Relaxed structures: C24H12

Hydrostatic pressure was applied to C24H12. The atoms and the lattice relaxed at each pressure.

C24H12 (P21/c), relaxed in HSE06+D3 (VASP):
{"group": "P2_1/c", "cell": {"a": 9.92, "b": 4.762, "c": 15.795, "beta": 110.68}, "sites": [["C", "4e", 0.0195, 0.7003, 0.439], ["C", "4e", 0.0389, 0.598, 0.8789], ["C", "4e", 0.0841, 0.5214, 0.1872], ["C", "4e", 0.1215, 0.1204, 0.0675], ["C", "4e", 0.1411, 0.5793, 0.5063], ["C", "4e", 0.1807, 0.524, 0.8859], ["C", "4e", 0.2197, 0.0577, 0.6941], ["C", "4e", 0.2424, 0.2401, 0.1348], ["C", "4e", 0.2814, 0.6581, 0.5124], ["C", "4e", 0.2975, 0.6437, 0.9498], ["C", "4e", 0.382, 0.1554, 0.1401], ["C", "4e", 0.4009, 0.537, 0.5812], ["H", "4e", 0.0689, 0.6775, 0.2328], ["H", "4e", 0.1948, 0.1301, 0.3392], ["H", "4e", 0.3123, 0.5374, 0.245], ["H", "4e", 0.4051, 0.5874, 0.9534], ["H", "4e", 0.4741, 0.2499, 0.1918], ["H", "4e", 0.4914, 0.0986, 0.914]]}

C24H12 (P21/c), relaxed in rVV10 (our DFT code):
{"group": "P2_1/c", "cell": {"a": 9.91, "b": 4.644, "c": 15.823, "beta": 110.66}, "sites": [["C", "4e", 0.0193, 0.7076, 0.4389], ["C", "4e", 0.0385, 0.5831, 0.8782], ["C", "4e", 0.0857, 0.54, 0.188], ["C", "4e", 0.1227, 0.1248, 0.0675], ["C", "4e", 0.1421, 0.5821, 0.5061], ["C", "4e", 0.1813, 0.5075, 0.8848], ["C", "4e", 0.2226, 0.0428, 0.6949], ["C", "4e", 0.2451, 0.2487, 0.1353], ["C", "4e", 0.2839, 0.6634, 0.5119], ["C", "4e", 0.2995, 0.6324, 0.9487], ["C", "4e", 0.3855, 0.161, 0.1402], ["C", "4e", 0.4044, 0.5379, 0.5807], ["H", "4e", 0.0706, 0.7011, 0.2339], ["H", "4e", 0.1953, 0.1511, 0.3376], ["H", "4e", 0.3161, 0.554, 0.2462], ["H", "4e", 0.4078, 0.5755, 0.9518], ["H", "4e", 0.4784, 0.2411, 0.692], ["H", "4e", 0.4871, 0.1006, 0.9148]]}

C24H12 (P21/c), relaxed in r2SCAN+D3(BJ) (our DFT code):
{"group": "P2_1/c", "cell": {"a": 9.899, "b": 4.637, "c": 15.812, "beta": 110.44}, "sites": [["C", "4e", 0.0196, 0.7064, 0.4392], ["C", "4e", 0.0391, 0.5856, 0.8789], ["C", "4e", 0.0841, 0.5371, 0.1868], ["C", "4e", 0.1216, 0.1247, 0.0669], ["C", "4e", 0.1414, 0.5813, 0.506], ["C", "4e", 0.1811, 0.5105, 0.8854], ["C", "4e", 0.2202, 0.0446, 0.6934], ["C", "4e", 0.243, 0.2483, 0.134], ["C", "4e", 0.2823, 0.6617, 0.5115], ["C", "4e", 0.2982, 0.6348, 0.9488], ["C", "4e", 0.3827, 0.1618, 0.1388], ["C", "4e", 0.4018, 0.5362, 0.5797], ["H", "4e", 0.0687, 0.6971, 0.2324], ["H", "4e", 0.1951, 0.1474, 0.3385], ["H", "4e", 0.313, 0.5517, 0.2443], ["H", "4e", 0.406, 0.5782, 0.9519], ["H", "4e", 0.4747, 0.2401, 0.69], ["H", "4e", 0.4903, 0.0982, 0.9161]]}

C24H12 (P21/c), relaxed in r2SCAN+rVV10 (our DFT code):
{"group": "P2_1/c", "cell": {"a": 9.896, "b": 4.613, "c": 15.796, "beta": 110.31}, "sites": [["C", "4e", 0.02, 0.7083, 0.4395], ["C", "4e", 0.0398, 0.582, 0.8794], ["C", "4e", 0.0831, 0.5427, 0.1861], ["C", "4e", 0.1214, 0.1265, 0.0667], ["C", "4e", 0.1414, 0.5813, 0.506], ["C", "4e", 0.1819, 0.5072, 0.8857], ["C", "4e", 0.2193, 0.0391, 0.6928], ["C", "4e", 0.2424, 0.2482, 0.6336], ["C", "4e", 0.2824, 0.6617, 0.5115], ["C", "4e", 0.2988, 0.6333, 0.9489], ["C", "4e", 0.3822, 0.165, 0.1384], ["C", "4e", 0.4017, 0.5348, 0.5795], ["H", "4e", 0.0673, 0.7045, 0.2315], ["H", "4e", 0.1961, 0.1521, 0.3389], ["H", "4e", 0.3121, 0.5586, 0.2435], ["H", "4e", 0.4067, 0.577, 0.9519], ["H", "4e", 0.4741, 0.2354, 0.6896], ["H", "4e", 0.4902, 0.0971, 0.9163]]}

C24H12 (P21/c), at 2 GPa, relaxed in HSE06+D3 (VASP):
{"group": "P2_1/c", "cell": {"a": 9.661, "b": 4.561, "c": 15.097, "beta": 110.33}, "sites": [["C", "4e", 0.0213, 0.7135, 0.4382], ["C", "4e", 0.0423, 0.5698, 0.8778], ["C", "4e", 0.0827, 0.5613, 0.1893], ["C", "4e", 0.1236, 0.1304, 0.0693], ["C", "4e", 0.145, 0.5821, 0.5071], ["C", "4e", 0.1876, 0.0048, 0.3845], ["C", "4e", 0.2219, 0.0233, 0.6981], ["C", "4e", 0.2464, 0.2405, 0.6385], ["C", "4e", 0.2889, 0.6632, 0.5136], ["C", "4e", 0.3062, 0.6278, 0.949], ["C", "4e", 0.3896, 0.1704, 0.1449], ["C", "4e", 0.4104, 0.5343, 0.5848], ["H", "4e", 0.066, 0.7298, 0.2347], ["H", "4e", 0.2027, 0.1681, 0.3366], ["H", "4e", 0.3155, 0.5803, 0.2504], ["H", "4e", 0.4162, 0.5738, 0.9512], ["H", "4e", 0.4789, 0.0989, 0.9096], ["H", "4e", 0.4828, 0.2267, 0.6982]]}

C24H12 (P21/c), at 2 GPa, relaxed in rVV10 (our DFT code):
{"group": "P2_1/c", "cell": {"a": 9.669, "b": 4.505, "c": 15.114, "beta": 110.21}, "sites": [["C", "4e", 0.0215, 0.7187, 0.4383], ["C", "4e", 0.0427, 0.5583, 0.8777], ["C", "4e", 0.0828, 0.5762, 0.1892], ["C", "4e", 0.1242, 0.1339, 0.0693], ["C", "4e", 0.1458, 0.5836, 0.507], ["C", "4e", 0.1888, 0.0163, 0.384], ["C", "4e", 0.2233, 0.0117, 0.6985], ["C", "4e", 0.248, 0.234, 0.639], ["C", "4e", 0.2911, 0.666, 0.5133], ["C", "4e", 0.3083, 0.6214, 0.9482], ["C", "4e", 0.3919, 0.1744, 0.1454], ["C", "4e", 0.413, 0.5342, 0.5847], ["H", "4e", 0.0659, 0.7495, 0.2342], ["H", "4e", 0.2042, 0.183, 0.3359], ["H", "4e", 0.3174, 0.5936, 0.2511], ["H", "4e", 0.4187, 0.5685, 0.9497], ["H", "4e", 0.4756, 0.0991, 0.9098], ["H", "4e", 0.4855, 0.2207, 0.699]]}

C24H12 (P21/c), at 2 GPa, relaxed in r2SCAN+D3(BJ) (our DFT code):
{"group": "P2_1/c", "cell": {"a": 9.622, "b": 4.487, "c": 15.065, "beta": 109.94}, "sites": [["C", "4e", 0.0217, 0.7185, 0.4385], ["C", "4e", 0.0431, 0.5592, 0.8782], ["C", "4e", 0.0818, 0.5754, 0.1884], ["C", "4e", 0.1236, 0.1343, 0.0687], ["C", "4e", 0.1455, 0.5833, 0.5067], ["C", "4e", 0.189, 0.0152, 0.3842], ["C", "4e", 0.2219, 0.0114, 0.6971], ["C", "4e", 0.2468, 0.2332, 0.6377], ["C", "4e", 0.2904, 0.6653, 0.5128], ["C", "4e", 0.3079, 0.6221, 0.948], ["C", "4e", 0.3905, 0.176, 0.1438], ["C", "4e", 0.4119, 0.5329, 0.5836], ["H", "4e", 0.0645, 0.7481, 0.2332], ["H", "4e", 0.2043, 0.1815, 0.3363], ["H", "4e", 0.3156, 0.5934, 0.2494], ["H", "4e", 0.4181, 0.5693, 0.9494], ["H", "4e", 0.4771, 0.0972, 0.9114], ["H", "4e", 0.4834, 0.2183, 0.6968]]}

C24H12 (P21/c), at 2 GPa, relaxed in r2SCAN+rVV10 (our DFT code):
{"group": "P2_1/c", "cell": {"a": 9.63, "b": 4.477, "c": 15.06, "beta": 109.96}, "sites": [["C", "4e", 0.0218, 0.7192, 0.4386], ["C", "4e", 0.0432, 0.5576, 0.8783], ["C", "4e", 0.0816, 0.578, 0.1881], ["C", "4e", 0.1235, 0.1351, 0.0685], ["C", "4e", 0.1454, 0.5833, 0.5067], ["C", "4e", 0.1889, 0.0166, 0.3843], ["C", "4e", 0.2217, 0.0088, 0.6969], ["C", "4e", 0.2466, 0.2316, 0.6376], ["C", "4e", 0.2902, 0.6652, 0.5128], ["C", "4e", 0.3078, 0.6216, 0.948], ["C", "4e", 0.3902, 0.1776, 0.1437], ["C", "4e", 0.4116, 0.5322, 0.5835], ["H", "4e", 0.0641, 0.7482, 0.7329], ["H", "4e", 0.2042, 0.1837, 0.3362], ["H", "4e", 0.3155, 0.5968, 0.2491], ["H", "4e", 0.4181, 0.5692, 0.9493], ["H", "4e", 0.4772, 0.0966, 0.9114], ["H", "4e", 0.4832, 0.2156, 0.6967]]}

C24H12 (P21/c), at 4 GPa, relaxed in HSE06+D3 (VASP):
{"group": "P2_1/c", "cell": {"a": 9.498, "b": 4.466, "c": 14.635, "beta": 109.84}, "sites": [["C", "4e", 0.0224, 0.7213, 0.4378], ["C", "4e", 0.0444, 0.5522, 0.8775], ["C", "4e", 0.0815, 0.5868, 0.1896], ["C", "4e", 0.1246, 0.1362, 0.0701], ["C", "4e", 0.1472, 0.5838, 0.5073], ["C", "4e", 0.1918, 0.0225, 0.3836], ["C", "4e", 0.2228, 0.0019, 0.6997], ["C", "4e", 0.2485, 0.229, 0.6404], ["C", "4e", 0.2933, 0.6663, 0.5138], ["C", "4e", 0.3114, 0.6185, 0.9478], ["C", "4e", 0.3937, 0.1784, 0.1474], ["C", "4e", 0.4158, 0.5333, 0.5864], ["H", "4e", 0.0636, 0.7353, 0.7339], ["H", "4e", 0.2075, 0.1913, 0.335], ["H", "4e", 0.3168, 0.6077, 0.2525], ["H", "4e", 0.4225, 0.5668, 0.9486], ["H", "4e", 0.4718, 0.0996, 0.9075], ["H", "4e", 0.4874, 0.2143, 0.7016]]}

C24H12 (P21/c), at 4 GPa, relaxed in rVV10 (our DFT code):
{"group": "P2_1/c", "cell": {"a": 9.521, "b": 4.451, "c": 14.628, "beta": 109.7}, "sites": [["C", "4e", 0.0226, 0.7247, 0.4379], ["C", "4e", 0.0449, 0.5434, 0.8777], ["C", "4e", 0.0813, 0.5975, 0.1894], ["C", "4e", 0.125, 0.139, 0.0701], ["C", "4e", 0.1479, 0.5845, 0.5072], ["C", "4e", 0.1928, 0.0315, 0.3836], ["C", "4e", 0.2237, 0.5061, 0.2002], ["C", "4e", 0.2496, 0.2245, 0.6408], ["C", "4e", 0.295, 0.6679, 0.5136], ["C", "4e", 0.313, 0.6141, 0.9473], ["C", "4e", 0.3953, 0.1814, 0.1479], ["C", "4e", 0.4177, 0.5331, 0.5865], ["H", "4e", 0.0633, 0.7214, 0.7335], ["H", "4e", 0.2087, 0.2035, 0.3351], ["H", "4e", 0.3179, 0.6161, 0.2535], ["H", "4e", 0.4243, 0.5631, 0.9473], ["H", "4e", 0.4693, 0.0992, 0.9076], ["H", "4e", 0.4891, 0.2096, 0.7024]]}

C24H12 (P21/c), at 4 GPa, relaxed in r2SCAN+D3(BJ) (our DFT code):
{"group": "P2_1/c", "cell": {"a": 9.475, "b": 4.412, "c": 14.617, "beta": 109.61}, "sites": [["C", "4e", 0.0229, 0.7249, 0.4381], ["C", "4e", 0.0454, 0.5439, 0.878], ["C", "4e", 0.0804, 0.5975, 0.1889], ["C", "4e", 0.1246, 0.1396, 0.0697], ["C", "4e", 0.1477, 0.5842, 0.5072], ["C", "4e", 0.1931, 0.0301, 0.3836], ["C", "4e", 0.2225, 0.507, 0.1994], ["C", "4e", 0.2486, 0.2234, 0.6401], ["C", "4e", 0.2946, 0.6673, 0.5135], ["C", "4e", 0.3129, 0.6151, 0.9473], ["C", "4e", 0.3943, 0.1829, 0.1471], ["C", "4e", 0.417, 0.5319, 0.586], ["H", "4e", 0.0618, 0.7218, 0.7328], ["H", "4e", 0.2091, 0.2013, 0.335], ["H", "4e", 0.3165, 0.6168, 0.2525], ["H", "4e", 0.4241, 0.5648, 0.9473], ["H", "4e", 0.4703, 0.0976, 0.9083], ["H", "4e", 0.4876, 0.2075, 0.7013]]}

C24H12 (P21/c), at 4 GPa, relaxed in r2SCAN+rVV10 (our DFT code):
{"group": "P2_1/c", "cell": {"a": 9.479, "b": 4.415, "c": 14.575, "beta": 109.56}, "sites": [["C", "4e", 0.023, 0.7256, 0.4382], ["C", "4e", 0.0455, 0.5426, 0.8782], ["C", "4e", 0.0801, 0.5999, 0.1885], ["C", "4e", 0.1244, 0.1405, 0.0696], ["C", "4e", 0.1477, 0.5839, 0.5071], ["C", "4e", 0.1932, 0.0314, 0.3838], ["C", "4e", 0.2222, 0.5095, 0.199], ["C", "4e", 0.2483, 0.2218, 0.6399], ["C", "4e", 0.2945, 0.667, 0.5134], ["C", "4e", 0.3129, 0.6148, 0.9473], ["C", "4e", 0.394, 0.1845, 0.147], ["C", "4e", 0.4168, 0.531, 0.586], ["H", "4e", 0.0613, 0.7183, 0.7322], ["H", "4e", 0.2091, 0.2035, 0.3352], ["H", "4e", 0.3163, 0.62, 0.2521], ["H", "4e", 0.4242, 0.5646, 0.9473], ["H", "4e", 0.4704, 0.0972, 0.9082], ["H", "4e", 0.4873, 0.2054, 0.7013]]}

C24H12 (P21/c), at 6 GPa, relaxed in HSE06+D3 (VASP):
{"group": "P2_1/c", "cell": {"a": 9.378, "b": 4.405, "c": 14.308, "beta": 109.44}, "sites": [["C", "4e", 0.0232, 0.7266, 0.4376], ["C", "4e", 0.0461, 0.5402, 0.8774], ["C", "4e", 0.0806, 0.6036, 0.1898], ["C", "4e", 0.1253, 0.14, 0.0707], ["C", "4e", 0.1488, 0.5849, 0.5074], ["C", "4e", 0.1949, 0.0348, 0.3831], ["C", "4e", 0.2234, 0.5116, 0.2011], ["C", "4e", 0.2499, 0.2218, 0.6417], ["C", "4e", 0.2965, 0.6684, 0.5138], ["C", "4e", 0.315, 0.6123, 0.9469], ["C", "4e", 0.3967, 0.1831, 0.1492], ["C", "4e", 0.4196, 0.5329, 0.5876], ["H", "4e", 0.0618, 0.7128, 0.7335], ["H", "4e", 0.2109, 0.2075, 0.3339], ["H", "4e", 0.3176, 0.624, 0.2546], ["H", "4e", 0.427, 0.5623, 0.9464], ["H", "4e", 0.4667, 0.1006, 0.9061], ["H", "4e", 0.4905, 0.2066, 0.7042]]}

C24H12 (P21/c), at 6 GPa, relaxed in rVV10 (our DFT code):
{"group": "P2_1/c", "cell": {"a": 9.412, "b": 4.393, "c": 14.33, "beta": 109.36}, "sites": [["C", "4e", 0.0236, 0.7293, 0.4376], ["C", "4e", 0.0468, 0.5331, 0.8777], ["C", "4e", 0.0799, 0.6131, 0.1894], ["C", "4e", 0.1255, 0.143, 0.0707], ["C", "4e", 0.1494, 0.5851, 0.5075], ["C", "4e", 0.196, 0.0417, 0.3831], ["C", "4e", 0.2237, 0.5191, 0.2016], ["C", "4e", 0.2505, 0.2172, 0.6423], ["C", "4e", 0.2979, 0.6695, 0.514], ["C", "4e", 0.3166, 0.6091, 0.9466], ["C", "4e", 0.3977, 0.1856, 0.1502], ["C", "4e", 0.4212, 0.533, 0.5882], ["H", "4e", 0.0608, 0.7002, 0.7328], ["H", "4e", 0.2125, 0.2165, 0.3339], ["H", "4e", 0.3179, 0.6323, 0.2556], ["H", "4e", 0.4286, 0.5606, 0.9453], ["H", "4e", 0.4647, 0.1005, 0.9054], ["H", "4e", 0.4916, 0.2031, 0.7056]]}

C24H12 (P21/c), at 6 GPa, relaxed in r2SCAN+D3(BJ) (our DFT code):
{"group": "P2_1/c", "cell": {"a": 9.367, "b": 4.368, "c": 14.267, "beta": 109.29}, "sites": [["C", "4e", 0.0238, 0.7297, 0.4378], ["C", "4e", 0.047, 0.533, 0.8779], ["C", "4e", 0.0794, 0.6135, 0.189], ["C", "4e", 0.1252, 0.1434, 0.0704], ["C", "4e", 0.1493, 0.585, 0.5074], ["C", "4e", 0.196, 0.041, 0.3831], ["C", "4e", 0.2229, 0.5204, 0.2008], ["C", "4e", 0.2499, 0.2163, 0.6417], ["C", "4e", 0.2976, 0.6689, 0.5138], ["C", "4e", 0.3164, 0.6098, 0.9465], ["C", "4e", 0.3969, 0.1879, 0.1494], ["C", "4e", 0.4206, 0.5311, 0.5876], ["H", "4e", 0.0599, 0.6996, 0.732], ["H", "4e", 0.2123, 0.2157, 0.334], ["H", "4e", 0.317, 0.6339, 0.2544], ["H", "4e", 0.4283, 0.5613, 0.9454], ["H", "4e", 0.4655, 0.0981, 0.9062], ["H", "4e", 0.4904, 0.2001, 0.7044]]}
